Relaxed structures: WSeTe

One point defect at a time was put into WSeTe: Te-on-Se antisite (site 1 of 2); W vacancy (next to 3 Se and 3 Te); Te-on-W antisite (next to 6 Se). The perfect cell has 36 atoms. Its lattice was held, and the atoms relaxed.

WSeTe (P-6m2), relaxed in rev-vdW-DF2 (VASP):
{"group": "P-6m2", "cell": {"a": 3.415, "c": 27.276}, "sites": [["Se", "2g", 0, 0, 0.324], ["Se", "2i", "2/3", "1/3", 0.4396], ["Te", "2g", 0, 0, 0.1951], ["Te", "2i", "2/3", "1/3", 0.0687], ["W", "1a", 0, 0, 0], ["W", "1b", 0, 0, 0.5], ["W", "2i", "2/3", "1/3", 0.264]]}

A neutral Te-on-Se antisite (site 1 of 2) in WSeTe (P-6m2), 36-atom cell, relaxed in rev-vdW-DF2 (VASP):
{"group": "P31m", "cell": {"a": 5.915, "c": 27.276}, "sites": [["Se", "1a", 0, 0, 0.6766], ["Se", "2b", "1/3", "2/3", 0.3223], ["Se", "2b", "1/3", "2/3", 0.6766], ["Se", "3c", 0, 0.6656, 0.4416], ["Se", "3c", 0, 0.6671, 0.5623], ["Te", "1a", 0, 0, 0.1953], ["Te", "1a", 0, 0, 0.3282], ["Te", "1a", 0, 0, 0.8054], ["Te", "2b", "1/3", "2/3", 0.1914], ["Te", "2b", "1/3", "2/3", 0.8054], ["Te", "3c", 0, 0.6666, 0.9305], ["Te", "3c", 0, 0.6671, 0.0677], ["W", "1a", 0, 0, 0.5018], ["W", "1a", 0, 0, 0.999], ["W", "2b", "1/3", "2/3", 0.5021], ["W", "2b", "1/3", "2/3", 0.9991], ["W", "3c", 0, 0.6544, 0.2615], ["W", "3c", 0, 0.6666, 0.7364]]}

A neutral Te-on-W antisite (next to 6 Se) in WSeTe (P-6m2), 36-atom cell, relaxed in rev-vdW-DF2 (VASP):
{"group": "Amm2", "cell": {"a": 27.276, "b": 10.246, "c": 5.915}, "sites": [["Se", "4c", 0.3241, 0, 0.0013], ["Se", "4c", 0.438, 0, 0.3591], ["Se", "8f", 0.3236, 0.1664, 0.5012], ["Se", "8f", 0.4359, 0.1915, 0.8218], ["Te", "2b", 0.5, 0, 0.9307], ["Te", "4c", 0.0687, 0, 0.3345], ["Te", "4c", 0.1948, 0, 0.0011], ["Te", "8f", 0.0686, 0.1667, 0.8345], ["Te", "8f", 0.1949, 0.1667, 0.5013], ["W", "2a", 0, 0, 0.0012], ["W", "4c", 0.2638, 0, 0.334], ["W", "4d", 0, 0.1667, 0.5012], ["W", "4e", 0.5, 0.1609, 0.5062], ["W", "8f", 0.2639, 0.1664, 0.8349]]}
